Relaxed structures: Y3Ru

Biaxial strain was applied to Y3Ru in the (001) plane. Positive strain is tensile. The atoms and the rest of the lattice relaxed, so that the only stress is the imposed one.

Y3Ru (Pnma), relaxed in LAK (VASP):
{"group": "Pnma", "cell": {"a": 7.452, "b": 9.321, "c": 6.475}, "sites": [["Ru", "4c", 0.1129, 0.75, 0.9676], ["Y", "4c", 0.0458, 0.25, 0.6282], ["Y", "8d", 0.1761, 0.064, 0.1703]]}

Y3Ru (Pnma), -1% biaxial strain in the (001) plane, relaxed in PBEsol (VASP):
{"group": "Pnma", "cell": {"a": 7.156, "b": 8.979, "c": 6.311}, "sites": [["Ru", "4c", 0.1128, 0.75, 0.965], ["Y", "4c", 0.0421, 0.25, 0.6296], ["Y", "8d", 0.1775, 0.0632, 0.1686]]}

Y3Ru (Pnma), -2% biaxial strain in the (001) plane, relaxed in PBEsol (VASP):
{"group": "Pnma", "cell": {"a": 7.084, "b": 8.888, "c": 6.372}, "sites": [["Ru", "4c", 0.111, 0.75, 0.9673], ["Y", "4c", 0.0413, 0.25, 0.6267], ["Y", "8d", 0.1787, 0.0622, 0.1689]]}

Y3Ru (Pnma), -3% biaxial strain in the (001) plane, relaxed in PBEsol (VASP):
{"group": "Pnma", "cell": {"a": 7.012, "b": 8.798, "c": 6.438}, "sites": [["Ru", "4c", 0.1087, 0.75, 0.97], ["Y", "4c", 0.0405, 0.25, 0.623], ["Y", "8d", 0.1796, 0.061, 0.1696]]}

Y3Ru (Pnma), -3% biaxial strain in the (001) plane, relaxed in LAK (VASP):
{"group": "Pnma", "cell": {"a": 7.227, "b": 9.042, "c": 6.682}, "sites": [["Ru", "4c", 0.1058, 0.75, 0.9746], ["Y", "4c", 0.0452, 0.25, 0.6185], ["Y", "8d", 0.1774, 0.061, 0.1725]]}

Y3Ru (Pnma), -3% biaxial strain in the (001) plane, other dimensions held, relaxed in PBEsol (VASP):
{"group": "Pnma", "cell": {"a": 7.012, "b": 8.798, "c": 6.253}, "sites": [["Ru", "4c", 0.1101, 0.75, 0.9652], ["Y", "4c", 0.0389, 0.25, 0.6238], ["Y", "8d", 0.1808, 0.061, 0.1682]]}
